Relaxed structures: Ba3Al2Sn2

Films of Ba3Al2Sn2 with (100) faces were cut to different thicknesses. Each has the bulk's composition, and bare surfaces. The in-plane lattice was held at the bulk's, and all atoms relaxed.

Ba3Al2Sn2 (Immm), relaxed in r2SCAN:
{"group": "Immm", "cell": {"a": 4.617, "b": 5.283, "c": 20.714}, "sites": [["Al", "4i", 0, 0, 0.4384], ["Ba", "2a", 0, 0, 0], ["Ba", "4j", 0, 0.5, 0.318], ["Sn", "4j", 0, 0.5, 0.1355]]}

Ba3Al2Sn2 (Immm), relaxed in PBEsol:
{"group": "Immm", "cell": {"a": 4.571, "b": 5.144, "c": 20.54}, "sites": [["Al", "4i", 0, 0, 0.438], ["Ba", "2a", 0, 0, 0], ["Ba", "4j", 0, 0.5, 0.317], ["Sn", "4j", 0, 0.5, 0.1361]]}

The (100) surface of Ba3Al2Sn2 (Immm), 4.6 Å film, relaxed in r2SCAN:
14
Lattice="20.7134 0 0 0 5.2831 0 0 0 15.2854" pbc="T T F"
Ba 3.896 0 6.289
Ba 16.817 0 6.289
Al 1.248 2.642 6.408
Al 19.465 2.642 6.408
Ba 10.357 2.642 6.609
Sn 7.477 0 6.878
Sn 13.236 0 6.878
Sn 2.879 2.642 8.407
Sn 17.834 2.642 8.407
Ba 0 0 8.676
Al 9.109 0 8.877
Al 11.605 0 8.877
Ba 6.46 2.642 8.997
Ba 14.253 2.642 8.997

The (100) surface of Ba3Al2Sn2 (Immm), 4.6 Å film, relaxed in PBEsol:
14
Lattice="20.5397 0 0 0 5.1438 0 0 0 15.2854" pbc="T T F"
Ba 3.876 0 6.298
Ba 16.664 0 6.298
Al 1.256 2.572 6.379
Al 19.284 2.572 6.379
Ba 10.27 2.572 6.643
Sn 7.421 0 6.871
Sn 13.119 0 6.871
Sn 2.849 2.572 8.415
Sn 17.691 2.572 8.415
Ba 0 0 8.643
Al 9.014 0 8.907
Al 11.526 0 8.907
Ba 6.394 2.572 8.987
Ba 14.146 2.572 8.987

The (100) surface of Ba3Al2Sn2 (Immm), 6.9 Å film, relaxed in r2SCAN:
21
Lattice="20.7134 0 0 0 5.2831 0 0 0 17.5709" pbc="T T F"
Ba 3.886 0 6.446
Ba 16.827 0 6.446
Ba 10.357 2.642 6.42
Sn 7.496 0 6.665
Sn 13.218 0 6.665
Al 1.293 2.642 6.793
Al 19.421 2.642 6.793
Ba 0 0 8.785
Al 9.113 0 8.785
Al 11.6 0 8.785
Sn 3.126 2.642 8.785
Ba 6.668 2.642 8.785
Ba 14.046 2.642 8.785
Sn 17.588 2.642 8.785
Al 1.293 2.642 10.778
Al 19.421 2.642 10.778
Sn 7.496 0 10.905
Sn 13.218 0 10.905
Ba 3.886 0 11.125
Ba 16.827 0 11.125
Ba 10.357 2.642 11.151

The (100) surface of Ba3Al2Sn2 (Immm), 6.9 Å film, relaxed in PBEsol:
21
Lattice="20.5397 0 0 0 5.1438 0 0 0 17.5709" pbc="T T F"
Ba 3.855 0 6.475
Ba 16.685 0 6.475
Ba 10.27 2.572 6.465
Sn 7.419 0 6.668
Sn 13.121 0 6.668
Al 1.293 2.572 6.83
Al 19.247 2.572 6.83
Ba 0 0 8.785
Al 9.032 0 8.785
Al 11.508 0 8.785
Sn 3.147 2.572 8.785
Ba 6.616 2.572 8.785
Ba 13.924 2.572 8.785
Sn 17.393 2.572 8.785
Al 1.293 2.572 10.741
Al 19.247 2.572 10.741
Sn 7.419 0 10.903
Sn 13.121 0 10.903
Ba 3.855 0 11.096
Ba 16.685 0 11.096
Ba 10.27 2.572 11.106

The (100) surface of Ba3Al2Sn2 (Immm), 9.1 Å film, relaxed in r2SCAN:
28
Lattice="20.7134 0 0 0 5.2831 0 0 0 19.8563" pbc="T T F"
Ba 3.938 0 6.244
Ba 16.775 0 6.244
Al 1.266 2.642 6.288
Al 19.447 2.642 6.288
Ba 10.357 2.642 6.565
Sn 7.564 0 6.852
Sn 13.15 0 6.852
Ba 0 0 8.508
Sn 2.856 2.642 8.508
Sn 17.858 2.642 8.508
Al 9.081 0 9.02
Al 11.632 0 9.02
Ba 6.562 2.642 8.985
Ba 14.151 2.642 8.985
Al 1.276 2.642 10.837
Al 19.438 2.642 10.837
Ba 3.794 0 10.872
Ba 16.919 0 10.872
Sn 7.501 0 11.349
Sn 13.212 0 11.349
Ba 10.357 2.642 11.349
Sn 2.793 2.642 13.005
Sn 17.921 2.642 13.005
Ba 0 0 13.291
Al 9.09 0 13.568
Al 11.623 0 13.568
Ba 6.419 2.642 13.613
Ba 14.295 2.642 13.613

The (100) surface of Ba3Al2Sn2 (Immm), 9.1 Å film, relaxed in PBEsol:
28
Lattice="20.5397 0 0 0 5.1438 0 0 0 19.8563" pbc="T T F"
Ba 3.932 0 6.262
Ba 16.608 0 6.262
Al 1.279 2.572 6.266
Al 19.261 2.572 6.266
Ba 10.27 2.572 6.683
Sn 7.494 0 6.911
Sn 13.045 0 6.911
Ba 0 0 8.486
Sn 2.858 2.572 8.482
Sn 17.682 2.572 8.482
Ba 6.488 2.572 9.049
Ba 14.051 2.572 9.049
Al 8.995 0 9.088
Al 11.545 0 9.088
Ba 3.781 0 10.808
Ba 16.758 0 10.808
Al 1.275 2.572 10.768
Al 19.265 2.572 10.768
Sn 7.412 0 11.374
Sn 13.128 0 11.374
Ba 10.27 2.572 11.37
Sn 2.775 2.572 12.946
Sn 17.764 2.572 12.946
Ba 0 0 13.173
Al 8.991 0 13.59
Al 11.549 0 13.59
Ba 6.338 2.572 13.595
Ba 14.202 2.572 13.595

The (100) surface of Ba3Al2Sn2 (Immm), 11.4 Å film, relaxed in r2SCAN:
35
Lattice="20.7134 0 0 0 5.2831 0 0 0 22.1417" pbc="T T F"
Ba 10.357 2.642 6.234
Ba 3.819 0 6.317
Ba 16.895 0 6.317
Al 1.276 2.642 6.506
Al 19.438 2.642 6.506
Sn 7.521 0 6.552
Sn 13.192 0 6.552
Ba 0 0 8.73
Al 9.072 0 8.706
Al 11.641 0 8.706
Ba 6.61 2.642 8.741
Ba 14.104 2.642 8.741
Sn 2.826 2.642 8.777
Sn 17.887 2.642 8.777
Ba 3.869 0 11.071
Sn 7.591 0 11.071
Sn 13.123 0 11.071
Ba 16.845 0 11.071
Al 1.274 2.642 11.071
Ba 10.357 2.642 11.071
Al 19.439 2.642 11.071
Ba 0 0 13.412
Al 9.072 0 13.436
Al 11.641 0 13.436
Sn 2.826 2.642 13.365
Ba 6.61 2.642 13.401
Ba 14.104 2.642 13.401
Sn 17.887 2.642 13.365
Sn 7.521 0 15.589
Sn 13.192 0 15.589
Al 1.276 2.642 15.635
Al 19.438 2.642 15.635
Ba 3.819 0 15.824
Ba 16.895 0 15.824
Ba 10.357 2.642 15.908

The (100) surface of Ba3Al2Sn2 (Immm), 11.4 Å film, relaxed in PBEsol:
35
Lattice="20.5397 0 0 0 5.1438 0 0 0 22.1417" pbc="T T F"
Ba 10.27 2.572 6.319
Ba 3.793 0 6.393
Ba 16.746 0 6.393
Al 1.28 2.572 6.544
Al 19.259 2.572 6.544
Sn 7.443 0 6.58
Sn 13.096 0 6.58
Al 8.99 0 8.731
Al 11.55 0 8.731
Ba 0 0 8.776
Sn 2.823 2.572 8.799
Ba 6.541 2.572 8.776
Ba 13.998 2.572 8.776
Sn 17.716 2.572 8.799
Ba 3.85 0 11.071
Sn 7.525 0 11.071
Sn 13.015 0 11.071
Ba 16.689 0 11.071
Al 1.277 2.572 11.071
Ba 10.27 2.572 11.071
Al 19.262 2.572 11.071
Sn 2.823 2.572 13.343
Sn 17.716 2.572 13.343
Ba 0 0 13.366
Al 8.99 0 13.41
Al 11.55 0 13.41
Ba 6.541 2.572 13.366
Ba 13.998 2.572 13.366
Sn 7.443 0 15.562
Sn 13.096 0 15.562
Al 1.28 2.572 15.598
Al 19.259 2.572 15.598
Ba 3.793 0 15.749
Ba 16.746 0 15.749
Ba 10.27 2.572 15.823
